Crystal record: Ag7Au2Cu (Pm)

This crystal was built from Ag9Cu (P2/m) by replacing 22.2% of the Ag by Au in an ordered pattern.

How was it computed?
The geometry is from r2SCAN (our DFT code, 500 eV cutoff) under symmetry constraints. Values from the hybrid HSE06 (our DFT code), PBEsol (our DFT code) and the machine-learned potential PET-OMat-S follow a separate relaxation.

Computing times, on virtual CPUs of a shared AMD EPYC server
Method | k-points | One run
r2SCAN (our DFT code) | 5×12×4 | 3.1 min on 1 CPU
r2SCAN (VASP) | 5×12×4 | not given
PBEsol (our DFT code) | 5×12×4 | 1.7 min on 1 CPU
r2SCAN+SOC (our DFT code) | 5×12×4 | 2.1 min on 6 CPUs
HISS (our DFT code) | 5×11×4 | 1.8 min on 8 CPUs
HSE06 (our DFT code) | 5×11×4 | 1.7 min on 8 CPUs
PET-OMat-S | n/a | under 1 s on 1 CPU
One run is the wall time to compute the 10-atom cell from scratch, at fixed geometry with those k-points, plus any analysis of its bands, orbitals and charges, which differs between methods.

HSE06 tends to make a metal's bands too wide and its moments too large, so a GGA is often nearer to measurement. The density of states is a broadened average over interpolated bands, and can be 20% or more from the value at the Fermi level itself. The k-mesh alone can make changes of about 3% in the density of states, so its trend here is hardly resolved.

Where are the atoms?
The crystal is monoclinic (Pm). Its primitive cell in POSCAR format:
Ag7Au2Cu
1.0
7.0267 0 0.0652
0 2.8956 0
-2.103 0 8.2326
Cu Ag Au
1 7 2
Direct
0.997 0 0.0028
0.5009 0.5 0.5005
0.8047 0 0.4014
0.4124 0 0.1948
0.5886 0 0.8029
0.1094 0.5 0.288
0.8941 0.5 0.712
0.2782 0.5 0.9049
0.1942 0 0.598
0.7204 0.5 0.0947

What does the calculation predict?
Formation energy (eV/atom): r2SCAN gives −0.008, HSE06 gives −0.015, PBEsol gives −0.003, PET-OMat-S gives −0.012
Volume per atom (Å³): r2SCAN gives 16.79, HSE06 gives 17.13, PBEsol gives 16.22, PET-OMat-S gives 17.29
Bulk modulus (GPa): PET-OMat-S gives 97
Density of states within 0.4 eV of E_F (states/eV per atom): r2SCAN gives 0.25, HSE06 gives 0.22, PBEsol gives 0.26

It has no band gap in r2SCAN. It has none in HISS or HSE06 either.

What is known of its stability?
At 0 K, PBEsol finds no imaginary vibration at the zone centre.